Relaxed structures: V2Ru3Ir3

In V2Ru3Ir3, every Ru atom was replaced by Cu, Rh or Pt. Each began in the structure of V2Ru3Ir3, and the atoms and the lattice relaxed within its symmetry.

V2Ru3Ir3 (P-6m2), relaxed in r2SCAN+SOC:
{"group": "P-6m2", "cell": {"a": 5.412, "c": 4.287}, "sites": [["Ir", "3k", 0.3309, 0.1655, 0.5], ["Ru", "3j", 0.0053, 0.5026, 0], ["V", "1a", 0, 0, 0], ["V", "1d", "1/3", "2/3", 0.5]]}

V2Cu3Ir3 (P-6m2), relaxed in PBEsol:
{"group": "P-6m2", "cell": {"a": 5.32, "c": 4.186}, "sites": [["Cu", "3j", 0.0064, 0.5032, 0], ["Ir", "3k", 0.3365, 0.1683, 0.5], ["V", "1a", 0, 0, 0], ["V", "1d", "1/3", "2/3", 0.5]]}

V2Cu3Ir3 (P-6m2), relaxed in r2SCAN+SOC:
{"group": "P-6m2", "cell": {"a": 5.341, "c": 4.205}, "sites": [["Cu", "3j", 0.007, 0.5035, 0], ["Ir", "3k", 0.3369, 0.1685, 0.5], ["V", "1a", 0, 0, 0], ["V", "1d", "1/3", "2/3", 0.5]]}

V2Rh3Ir3 (P-6m2), relaxed in PBEsol:
{"group": "P-6m2", "cell": {"a": 5.374, "c": 4.291}, "sites": [["Ir", "3k", 0.3332, 0.1666, 0.5], ["Rh", "3j", 0.0022, 0.5011, 0], ["V", "1a", 0, 0, 0], ["V", "1d", "1/3", "2/3", 0.5]]}

V2Rh3Ir3 (P-6m2), relaxed in r2SCAN+SOC:
{"group": "P-6m2", "cell": {"a": 5.399, "c": 4.309}, "sites": [["Ir", "3k", 0.333, 0.1665, 0.5], ["Rh", "3j", 0.0024, 0.5012, 0], ["V", "1a", 0, 0, 0], ["V", "1d", "1/3", "2/3", 0.5]]}

V2Pt3Ir3 (P-6m2), relaxed in r2SCAN+SOC:
{"group": "P-6m2", "cell": {"a": 5.477, "c": 4.36}, "sites": [["Ir", "3k", 0.3298, 0.1649, 0.5], ["Pt", "3j", 0.0018, 0.5009, 0], ["V", "1a", 0, 0, 0], ["V", "1d", "1/3", "2/3", 0.5]]}

V2Cu3Ir3 (P-6m2), held on the lattice of V2Ru3Ir3, relaxed in r2SCAN:
{"group": "P-6m2", "cell": {"a": 5.412, "c": 4.289}, "sites": [["Cu", "3j", 0.0053, 0.5027, 0], ["Ir", "3k", 0.3369, 0.1685, 0.5], ["V", "1a", 0, 0, 0], ["V", "1d", "1/3", "2/3", 0.5]]}

V2Cu3Ir3 (P-6m2), held on the lattice of V2Ru3Ir3, relaxed in PBEsol:
{"group": "P-6m2", "cell": {"a": 5.385, "c": 4.273}, "sites": [["Cu", "3j", 0.0047, 0.5023, 0], ["Ir", "3k", 0.3365, 0.1683, 0.5], ["V", "1a", 0, 0, 0], ["V", "1d", "1/3", "2/3", 0.5]]}

V2Cu3Ir3 (P-6m2), held on the lattice of V2Ru3Ir3, relaxed in r2SCAN+SOC:
{"group": "P-6m2", "cell": {"a": 5.412, "c": 4.287}, "sites": [["Cu", "3j", 0.0055, 0.5028, 0], ["Ir", "3k", 0.3369, 0.1684, 0.5], ["V", "1a", 0, 0, 0], ["V", "1d", "1/3", "2/3", 0.5]]}
